Orthorhombic W2AlRh from first principles

W2AlRh was modelled from W2IrRh (Pmm2) by replacing Ir by Al.

How was it computed?
The DFT code relaxed the cell in r2SCAN, with the DFT code's soft PAW datasets, plane waves to 500 eV, Gaussian smearing of 0.1 eV. A copy was also relaxed with the hybrid HSE06.

Computing times, on virtual CPUs of a shared AMD EPYC server
Method | k-points | One run
r2SCAN | 14×8×8 | 63 s on 1 CPU
r2SCAN+SOC | 14×8×8 | 2.7 min on 6 CPUs
HSE06 | 11×7×7 | 74 s on 2 CPUs
HSE12 | 11×7×7 | 90 s on 2 CPUs
PBEsol+DMFT (w2dynamics) | 18×10×10 | not given
One run is the wall time to compute the 4-atom cell from scratch, at fixed geometry with those k-points, plus any analysis of its bands, orbitals and charges, which differs between methods. DMFT's k-points and times are for primitive cells, which can have fewer atoms, and one run covers its bands and all the iterations of its loop.

A machine-learned potential finds that this structure, once disturbed, distorts and gains at least 55 meV per atom. The plasma energy is the unscreened one, from the bands' slopes on the Fermi surface, which was sampled on a fine grid of its own, and not on the k-mesh. It is not the plasmon's energy, which is shifted by transitions between bands. Among metals that have been measured, Drude fits to optical data mostly come within 10% of such values for simple and noble metals. They are up to about 40% lower for transition metals and their compounds, and lower still for strongly correlated ones. The mean over directions is a root mean square. Spin-orbit coupling can matter with W: in tests on metals with 5d elements, it lowered the plasma energy by 5% typically and 17% at most. The product ρλ of resistivity and mean free path follows from the Fermi surface alone, which was sampled on a fine grid of its own, and not on the k-mesh. It assumes one mean free path λ for all electrons, and gives neither ρ nor λ by itself. The smaller it is, the less resistivity a thin film's or wire's surfaces add. As a guide to real films it is rough: among metals that have been measured, fits to resistivity against thickness match it for some, and are larger for most, at times tenfold. The mean over directions is a harmonic one. Spin-orbit coupling can matter with W: in tests on W and Pt, it raised ρλ by 10 to 25%. HSE06 tends to make a metal's bands too wide and its moments too large, so a GGA is often nearer to measurement.

What does the calculation predict?
Property | Method and value
Formation energy (eV/atom) | r2SCAN gives −0.075, HSE06 gives −0.098
Volume per atom (Å³) | r2SCAN gives 14.99, HSE06 gives 14.89
Drude plasma energy (mean over directions), in eV | r2SCAN gives 4.68
Resistivity times mean free path, ρλ (mean over directions), in 10⁻¹⁶ Ω m² | r2SCAN gives 12.19

It has no band gap in r2SCAN, and the states at the Fermi level are mainly W d and Rh d. It has none in HSE06 or HSE12 either. Dynamical mean-field theory (PBEsol+DMFT in w2dynamics; U = 4.5 eV and J = 0.67 eV on Rh d) describes the paramagnet at 600 K. Such results depend on U and J. The paramagnet is a Fermi liquid. It has a mass enhancement of 1.0 and no large unscreened d moment.

What is known of its stability?
At 0 K, PBEsol in a DFT program finds it unstable, with imaginary vibration at the zone centre (down to 43i cm⁻¹).

Where are the atoms?
The crystal is orthorhombic (Pmm2). Its primitive cell in extended XYZ format, in Å:
4
Lattice="2.7489 0 0 0 4.4533 0 0 0 4.8971" pbc="T T T"
Rh 1.374 0 2.622
W 0 0 0.1
W 0 2.227 1.524
Al 1.374 2.227 3.993